Relaxed structures: La3Rh2PtSn3

Films of La3Rh2PtSn3 with (10-10) faces were cut to different thicknesses. Each has the bulk's composition, and bare surfaces. Indices refer to the conventional cell of the ordered crystal (P-62m). The in-plane lattice was held at the bulk's, and all atoms relaxed.

La3Rh2PtSn3 (P-62m), relaxed in PBEsol:
{"group": "P-62m", "cell": {"a": 7.481, "c": 4.183}, "sites": [["La", "3f", 0, 0.4174, 0], ["Pt", "1a", 0, 0, 0], ["Rh", "2d", "1/3", "2/3", 0.5], ["Sn", "3g", 0, 0.7488, 0.5]]}

The (10-10) surface of La3Rh2PtSn3 (P-62m), 6.5 Å film, relaxed in r2SCAN:
9
Lattice="7.5842 0 0 0 4.2049 0 0 0 18.4065" pbc="T T F"
La 2.02 0 6.613
Rh 0.132 2.102 7.34
Sn 4.762 2.102 7.465
Pt 3.794 0 9.203
La 6.892 0 9.203
Sn 2.03 2.102 9.203
Sn 4.762 2.102 10.941
Rh 0.132 2.102 11.067
La 2.02 0 11.793

The (10-10) surface of La3Rh2PtSn3 (P-62m), 6.5 Å film, relaxed in PBEsol:
9
Lattice="7.4805 0 0 0 4.1831 0 0 0 18.4065" pbc="T T F"
La 1.976 0 6.637
Rh 0.113 2.092 7.35
Sn 4.712 2.092 7.475
Pt 3.759 0 9.203
La 6.818 0 9.203
Sn 2.002 2.092 9.203
Sn 4.712 2.092 10.931
Rh 0.113 2.092 11.057
La 1.976 0 11.77

The (10-10) surface of La3Rh2PtSn3 (P-62m), 12.9 Å film, relaxed in r2SCAN:
18
Lattice="7.5842 0 0 0 4.2049 0 0 0 24.878" pbc="T T F"
La 2.063 0 6.609
Rh 0.13 2.102 7.299
Sn 4.722 2.102 7.332
La 6.907 0 9.089
Pt 3.788 0 9.158
Sn 1.949 2.102 9.265
Sn 4.764 2.102 10.753
Rh 7.581 2.102 11.367
La 2.225 0 11.95
La 6.017 0 12.928
Rh 3.789 2.102 13.512
Sn 0.972 2.102 14.125
Sn 5.741 2.102 15.613
Pt 7.58 0 15.72
La 3.115 0 15.789
Sn 0.93 2.102 17.546
Rh 3.922 2.102 17.579
La 5.855 0 18.269

The (10-10) surface of La3Rh2PtSn3 (P-62m), 12.9 Å film, relaxed in PBEsol:
18
Lattice="7.4805 0 0 0 4.1831 0 0 0 24.878" pbc="T T F"
La 2.004 0 6.676
Rh 0.108 2.092 7.355
Sn 4.671 2.092 7.383
Pt 3.746 0 9.191
La 6.827 0 9.154
Sn 1.921 2.092 9.306
Sn 4.705 2.092 10.785
Rh 0.001 2.092 11.381
La 2.198 0 11.952
La 5.939 0 12.926
Rh 3.741 2.092 13.497
Sn 0.965 2.092 14.093
Sn 5.661 2.092 15.572
Pt 0.006 0 15.687
La 3.087 0 15.724
Sn 0.931 2.092 17.495
Rh 3.848 2.092 17.523
La 5.744 0 18.202

The (10-10) surface of La3Rh2PtSn3 (P-62m), 19.4 Å film, relaxed in r2SCAN:
27
Lattice="7.5842 0 0 0 4.2049 0 0 0 31.3495" pbc="T T F"
La 2.041 0 6.556
Rh 0.114 2.102 7.243
Sn 4.706 2.102 7.285
La 6.89 0 9.046
Pt 3.776 0 9.113
Sn 1.93 2.102 9.208
Sn 4.759 2.102 10.716
Rh 7.578 2.102 11.338
La 2.227 0 11.872
La 6.02 0 12.912
Rh 3.821 2.102 13.499
Sn 0.969 2.102 14.042
Pt 0.021 0 15.675
La 3.191 0 15.675
Sn 5.718 2.102 15.675
Sn 0.969 2.102 17.307
Rh 3.821 2.102 17.851
La 6.02 0 18.438
La 2.227 0 19.477
Rh 7.578 2.102 20.011
Sn 4.759 2.102 20.634
Sn 1.93 2.102 22.141
Pt 3.776 0 22.236
La 6.89 0 22.303
Rh 0.114 2.102 24.106
Sn 4.706 2.102 24.064
La 2.041 0 24.794

The (10-10) surface of La3Rh2PtSn3 (P-62m), 19.4 Å film, relaxed in PBEsol:
27
Lattice="7.4805 0 0 0 4.1831 0 0 0 31.3495" pbc="T T F"
La 1.982 0 6.669
Rh 0.092 2.092 7.345
Sn 4.654 2.092 7.379
Pt 3.733 0 9.189
La 6.81 0 9.153
Sn 1.902 2.092 9.297
Sn 4.697 2.092 10.791
Rh 7.473 2.092 11.393
La 2.201 0 11.924
La 5.938 0 12.95
Rh 3.771 2.092 13.525
Sn 0.965 2.092 14.055
Pt 0.024 0 15.675
La 3.153 0 15.675
Sn 5.633 2.092 15.675
Sn 0.965 2.092 17.294
Rh 3.771 2.092 17.825
La 5.938 0 18.399
La 2.201 0 19.426
Rh 7.473 2.092 19.957
Sn 4.697 2.092 20.559
Sn 1.902 2.092 22.053
Pt 3.733 0 22.161
La 6.81 0 22.196
Rh 0.092 2.092 24.005
Sn 4.654 2.092 23.971
La 1.982 0 24.681
